Relaxed structures: Al4Hf3C6

The amount of Sn in Al4Hf3C6 was varied, by putting it in place of one Al atom (site 1 of 2) in cells of 52 and 13 atoms. In each cell the atoms and the lattice relaxed.

Al4Hf3C6 (R-3m), relaxed in PBE (VASP):
{"group": "R-3m", "cell": {"a": 3.322, "c": 49.013}, "sites": [["Al", "6c", 0, 0, 0.1476], ["Al", "6c", 0, 0, 0.2323], ["C", "6c", 0, 0, 0.0825], ["C", "6c", 0, 0, 0.1925], ["C", "6c", 0, 0, 0.3059], ["Hf", "3a", 0, 0, 0], ["Hf", "6c", 0, 0, 0.3876]]}

Al4Hf3C6 (R-3m), relaxed in r2SCAN (VASP):
{"group": "R-3m", "cell": {"a": 3.308, "c": 48.781}, "sites": [["Al", "6c", 0, 0, 0.1479], ["Al", "6c", 0, 0, 0.2319], ["C", "6c", 0, 0, 0.0827], ["C", "6c", 0, 0, 0.1923], ["C", "6c", 0, 0, 0.3059], ["Hf", "3a", 0, 0, 0], ["Hf", "6c", 0, 0, 0.3879]]}

Sn substituting for Al (site 1 of 2) in Al4Hf3C6 (R-3m), 6.25% Sn, relaxed in PBE (VASP):
{"group": "R3m", "cell": {"a": 6.658, "c": 49.348}, "sites": [["Al", "3a", 0, 0, 0.1457], ["Al", "3a", 0, 0, 0.7675], ["Al", "3a", 0, 0, 0.8521], ["Al", "9b", 0.0007, 0.5004, 0.2324], ["Al", "9b", 0.1673, 0.3346, 0.1008], ["Al", "9b", 0.1677, 0.3353, 0.4798], ["Al", "9b", 0.1695, 0.3389, 0.1839], ["C", "3a", 0, 0, 0.0828], ["C", "3a", 0, 0, 0.1896], ["C", "3a", 0, 0, 0.3063], ["C", "3a", 0, 0, 0.6944], ["C", "3a", 0, 0, 0.8071], ["C", "3a", 0, 0, 0.918], ["C", "9b", 0.1667, 0.3334, 0.4159], ["C", "9b", 0.1667, 0.3334, 0.0278], ["C", "9b", 0.1667, 0.3334, 0.5259], ["C", "9b", 0.167, 0.3341, 0.6399], ["C", "9b", 0.1673, 0.3345, 0.1404], ["C", "9b", 0.1723, 0.3446, 0.2518], ["Hf", "3a", 0, 0, 0.0008], ["Hf", "3a", 0, 0, 0.3877], ["Hf", "3a", 0, 0, 0.6136], ["Hf", "9b", 0.0001, 0.5001, 0.3878], ["Hf", "9b", 0.0002, 0.5001, 0.0007], ["Hf", "9b", 0.0033, 0.5017, 0.6137], ["Sn", "3a", 0, 0, 0.2316]]}

Sn substituting for Al (site 1 of 2) in Al4Hf3C6 (R-3m), 25% Sn, relaxed in PBE (VASP):
13
Lattice="-3.3578 0 0 1.6789 -2.9079 0 1.6789 0.9693 16.7502" pbc="T T T"
Hf 0 0 0.144
C 0 -1.939 1.476
Hf -1.679 -0.969 2.727
C 0 0 4.217
Al 0 -1.939 4.981
C 0 -1.939 6.985
Al 0 0 7.076
Al 0 -1.939 9.074
C 0 0 9.542
Sn 0 0 11.67
C 0 -1.939 12.779
Hf 1.679 -0.969 14.324
C 0 0 15.506

Sn substituting for Al (site 1 of 2) in Al4Hf3C6 (R-3m), 25% Sn, relaxed in r2SCAN (VASP):
13
Lattice="-3.3425 0 0 1.6713 -2.8947 0 1.6713 0.9649 16.6597" pbc="T T T"
Hf 0 0 0.142
C 0 -1.93 1.471
Hf -1.671 -0.965 2.719
C 0 0 4.205
Al 0 -1.93 4.968
C 0 -1.93 6.954
Al 0 0 7.055
Al 0 -1.93 9.019
C 0 0 9.487
Sn 0 0 11.598
C 0 -1.93 12.689
Hf 1.671 -0.965 14.239
C 0 0 15.412
